Relaxed structures: La4AsTe3

In La4AsTe3, one Te atom in 12 (site 2 of 2) was replaced by Cl or Br. All runs used one cell of 32 atoms, in which the atoms and the lattice relaxed.

Cl substituting for Te (site 2 of 2) in La4AsTe3 (Cmmm), 1 in 12, relaxed in r2SCAN:
{"group": "C2/m", "cell": {"a": 15.687, "b": 17.942, "c": 9.114, "beta": 125.38}, "sites": [["As", "8j", 0.2496, 0.1252, 0.4978], ["Cl", "2d", 0, 0.5, 0.5], ["La", "4i", 0.2462, 0.5, 0.723], ["La", "4i", 0.2493, 0.5, 0.2741], ["La", "8j", 0.0125, 0.1263, 0.2614], ["La", "8j", 0.0139, 0.3788, 0.2697], ["La", "8j", 0.2497, 0.2495, 0.7274], ["Te", "2a", 0, 0, 0], ["Te", "2b", 0, 0.5, 0], ["Te", "2c", 0, 0, 0.5], ["Te", "4g", 0, 0.2549, 0], ["Te", "4h", 0, 0.2512, 0.5], ["Te", "8j", 0.2488, 0.3758, 0.9979]]}

Cl substituting for Te (site 2 of 2) in La4AsTe3 (Cmmm), 1 in 12, relaxed in PBEsol:
{"group": "C2/m", "cell": {"a": 15.403, "b": 17.662, "c": 8.958, "beta": 125.25}, "sites": [["As", "8j", 0.25, 0.375, 0.5017], ["Cl", "2d", 0, 0.5, 0.5], ["La", "4i", 0.244, 0.5, 0.7245], ["La", "4i", 0.2495, 0.5, 0.2717], ["La", "8j", 0.0113, 0.1265, 0.2593], ["La", "8j", 0.0114, 0.3801, 0.2712], ["La", "8j", 0.2498, 0.2496, 0.7295], ["Te", "2a", 0, 0, 0], ["Te", "2b", 0, 0.5, 0], ["Te", "2c", 0, 0, 0.5], ["Te", "4g", 0, 0.2566, 0], ["Te", "4h", 0, 0.2506, 0.5], ["Te", "8j", 0.2497, 0.3754, 0.9994]]}

Br substituting for Te (site 2 of 2) in La4AsTe3 (Cmmm), 1 in 12, relaxed in r2SCAN:
{"group": "C2/m", "cell": {"a": 15.73, "b": 17.978, "c": 9.136, "beta": 125.45}, "sites": [["As", "8j", 0.2496, 0.3749, 0.5008], ["Br", "2a", 0, 0, 0], ["La", "4i", 0.2494, 0, 0.7254], ["La", "4i", 0.2498, 0, 0.2739], ["La", "8j", 0.0127, 0.3742, 0.2627], ["La", "8j", 0.0141, 0.1238, 0.2641], ["La", "8j", 0.2497, 0.2505, 0.2724], ["Te", "2b", 0, 0.5, 0], ["Te", "2c", 0, 0, 0.5], ["Te", "2d", 0, 0.5, 0.5], ["Te", "4g", 0, 0.2487, 0], ["Te", "4h", 0, 0.248, 0.5], ["Te", "8j", 0.2488, 0.1243, 0.9999]]}

Br substituting for Te (site 2 of 2) in La4AsTe3 (Cmmm), 1 in 12, relaxed in PBEsol:
{"group": "C2/m", "cell": {"a": 15.467, "b": 17.7, "c": 8.981, "beta": 125.42}, "sites": [["As", "8j", 0.2499, 0.125, 0.4987], ["Br", "2d", 0, 0.5, 0.5], ["La", "4i", 0.248, 0.5, 0.7274], ["La", "4i", 0.2496, 0.5, 0.2712], ["La", "8j", 0.0113, 0.1259, 0.2606], ["La", "8j", 0.0119, 0.3772, 0.2652], ["La", "8j", 0.2498, 0.2496, 0.7293], ["Te", "2a", 0, 0, 0], ["Te", "2b", 0, 0.5, 0], ["Te", "2c", 0, 0, 0.5], ["Te", "4g", 0, 0.2533, 0], ["Te", "4h", 0, 0.2507, 0.5], ["Te", "8j", 0.2495, 0.3754, 0.9989]]}
